Computed properties of V4Cu3Ni (Fmm2)

This crystal was derived from VNi (Pmma) by replacing 75% of the Ni by Cu in an ordered pattern.

Method
r2SCAN: meta-GGA DFT (VASP), gave the structure
SevenNet-l3i5: machine-learned potential, relaxed for itself
N12: plane-wave DFT (VASP), at the r2SCAN geometry

Computing times, on virtual CPUs of a shared Intel Xeon server
Method | k-points | One run
r2SCAN (VASP) | 9×9×9 | 2.9 min on 12 CPUs
N12 (VASP) | 9×9×9 | 4.5 min on 2 CPUs
SevenNet-l3i5 | n/a | 1 s on 1 CPU
One run is the wall time to compute the 8-atom cell from scratch, at fixed geometry with those k-points, plus any analysis of its bands, orbitals and charges, which differs between methods.

A machine-learned potential finds that this structure, once disturbed, distorts and gains at least 11 meV per atom. The properties listed below are for a state with no moment on Ni. N12 is a nonseparable gradient functional of the Minnesota family, fitted to molecules and solids. The density of states is a broadened average over interpolated bands, and can be 20% or more from the value at the Fermi level itself.

Structure
The crystal is orthorhombic (Fmm2). Its primitive cell in JSON:
{"lattice_angstrom": [[-4.2242, 2.4509, 0.0], [4.2242, 2.4509, 0.0], [0.0, -2.4509, -4.6833]], "species": ["V", "V", "V", "V", "Cu", "Cu", "Cu", "Ni"], "fractional": [[0.5446, 0.2946, 0.8392], [0.0446, 0.7946, 0.8392], [0.4536, 0.7036, 0.1608], [0.9571, 0.2071, 0.1608], [0.5496, 0.2999, 0.3495], [0.0499, 0.7996, 0.3495], [0.9496, 0.1996, 0.6491], [0.451, 0.701, 0.6521]]}

Properties
Method | Formation energy (eV/atom) | Volume per atom (Å³) | Density of states within 0.4 eV of E_F (states/eV per atom)
r2SCAN | 0.059 | 12.12 | 0.90
SevenNet-l3i5 | 0.059 | 12.19 | n/a
N12 | n/a | n/a | 1.02

It has no band gap in r2SCAN, and the states at the Fermi level are mainly V d.

Stability
At 0 K, SevenNet-l3i5 finds it unstable against strain. In r2SCAN it is unstable against its elements.